Mg3MnFe2 (Fd-3m)

The starting structure is that of Mg3MnNi2 (Fd-3m), with Ni replaced by Fe.

VASP relaxed the atoms and the lattice in PBE, with PBE PAW potentials (Mg, Mn_pv, Fe_pv), a 520 eV cutoff, Gaussian smearing of 0.1 eV and 4×4×4 k-points along the computed cell's own vectors. The spins are collinear and spin–orbit coupling is left out, so no moment has an orbital part. An atom's moment is the part within a sphere round it, so the atoms' moments needn't add up to the cell's. In a test, such moments on V to Ni lay typically 0.2 to 0.4 μB from measured ordered moments. In a test, a search of spin orders like the one below ended with antiparallel spins for three in four known antiferromagnets, and with parallel ones for seven in eight ferromagnets.

Computing times, on virtual CPUs of a shared Intel Xeon server
Method | k-points | Work | Runs | Total CPU time
PBE (VASP) | 4×4×4 | 1 cell of 24 atoms, relaxed | 7 | 3.3 h
A total includes any relaxation, mostly from another method's geometry, and further runs for band edges, spin states, other properties or references, whose cells and meshes can differ.

The PBE formation energy is against the pure elements, each relaxed by the same method, and has no fitted corrections. In a test on known compounds, such values lay typically 0.05 eV per atom from measured enthalpies, and over 0.18 in one case of ten.

Property | Method and value
Net spin moment of the 24-atom cell | PBE gives 2.42 μB
Formation energy | PBE gives 0.077 eV/atom
Volume | PBE gives 16.25 Å³ per atom

In PBE the state given has antiparallel spins that don't cancel, and no gap or one of under 0.1 eV. Its spins started with sizes of 4 μB on Mn and 3 μB on Fe. The crystal was first relaxed from a start with parallel spins, and two other patterns of signs were then tried at that geometry. The lower lay 16 meV per atom of Fe or Mn below the first state, so it was relaxed in its turn and is the one given. The first had parallel spins, with a net moment of 20.11 μB for this cell. An order that wasn't tried may lie lower. The relaxation kept the symmetry of the atoms and their starting spins. Any distortions of under 0.02 Å were then averaged out.

As the formation energy is positive, the crystal is unstable against its elements in this method.

The crystal is cubic (Fd-3m). Its 24-atom cell in fractional coordinates:
a, b, c = 8.201, 8.201, 8.201 Å; α, β, γ = 60°, 60°, 60°
Mg 0.9476 0.5524 0.5524
Mg 0.5524 0.9476 0.9476
Mg 0.5524 0.9476 0.5524
Mg 0.9476 0.5524 0.9476
Mg 0.9476 0.9476 0.5524
Mg 0.5524 0.5524 0.9476
Mg 0.3024 0.6976 0.6976
Mg 0.6976 0.3024 0.3024
Mg 0.6976 0.3024 0.6976
Mg 0.3024 0.6976 0.3024
Mg 0.3024 0.3024 0.6976
Mg 0.6976 0.6976 0.3024
Mn 0.125 0.125 0.125
Mn 0.625 0.125 0.125
Mn 0.125 0.625 0.125
Mn 0.125 0.125 0.625
Fe 0.3228 0.3228 0.3228
Fe 0.0316 0.3228 0.3228
Fe 0.3228 0.0316 0.3228
Fe 0.3228 0.3228 0.0316
Fe 0.9272 0.9272 0.9272
Fe 0.2184 0.9272 0.9272
Fe 0.9272 0.2184 0.9272
Fe 0.9272 0.9272 0.2184

Spin moments in μB, in the same order of atoms:
PBE: 0.00 0.00 0.00 0.00 0.00 0.00 0.00 0.00 0.00 0.00 0.00 0.00 −2.68 −2.68 −2.68 −2.68 1.65 1.65 1.65 1.65 1.65 1.65 1.65 1.65